Relaxed structures: BaFe2As2

A uniaxial stress strained BaFe2As2 along [110]. Positive strain is tensile. The atoms and the rest of the lattice relaxed, so that the only stress is the imposed one.

BaFe2As2 (I4/mmm), +1% uniaxial strain along [110], relaxed in PBE (VASP) (doubtful):
{"group": "Fmmm", "cell": {"a": 5.605, "b": 5.662, "c": 12.506}, "sites": [["As", "8i", 0, 0, 0.3456], ["Ba", "4a", 0, 0, 0], ["Fe", "8f", 0.25, 0.25, 0.25]]}

BaFe2As2 (I4/mmm), +2% uniaxial strain along [110], relaxed in PBE (VASP) (doubtful):
{"group": "Fmmm", "cell": {"a": 5.604, "b": 5.718, "c": 12.435}, "sites": [["As", "8i", 0, 0, 0.3453], ["Ba", "4a", 0, 0, 0], ["Fe", "8f", 0.25, 0.25, 0.25]]}

BaFe2As2 (I4/mmm), +3% uniaxial strain along [110], relaxed in PBE (VASP) (doubtful):
{"group": "Fmmm", "cell": {"a": 5.603, "b": 5.774, "c": 12.368}, "sites": [["As", "8i", 0, 0, 0.345], ["Ba", "4a", 0, 0, 0], ["Fe", "8f", 0.25, 0.25, 0.25]]}

BaFe2As2 (I4/mmm), +3% uniaxial strain along [110], other dimensions held, relaxed in PBE (VASP) (doubtful):
{"group": "Fmmm", "cell": {"a": 5.606, "b": 5.774, "c": 12.584}, "sites": [["As", "8i", 0, 0, 0.3441], ["Ba", "4a", 0, 0, 0], ["Fe", "8f", 0.25, 0.25, 0.25]]}
